Relaxed structures: CdTe

Films of CdTe with (10-10) faces were cut to different thicknesses. Each has the bulk's composition, and bare surfaces. The in-plane lattice was held at the bulk's, and all atoms relaxed.

The (10-10) surface of CdTe (P63mc), 16.1 Å film, relaxed in PBE:
16
Lattice="4.675 0 0 0 7.665 0 0 0 26.4467" pbc="T T F"
Te 2.337 4.686 6.225
Cd 2.337 7.26 7.162
Cd 0 4.006 7.701
Te 0 1.031 7.858
Te 0 4.845 10.47
Cd 0 0.055 10.577
Cd 2.337 3.897 11.824
Te 2.337 1.022 11.915
Te 2.337 4.854 14.532
Cd 2.337 0.064 14.623
Cd 0 3.888 15.87
Te 0 1.012 15.977
Te 0 4.863 18.588
Cd 0 0.174 18.745
Cd 2.337 3.428 19.285
Te 2.337 0.853 20.222
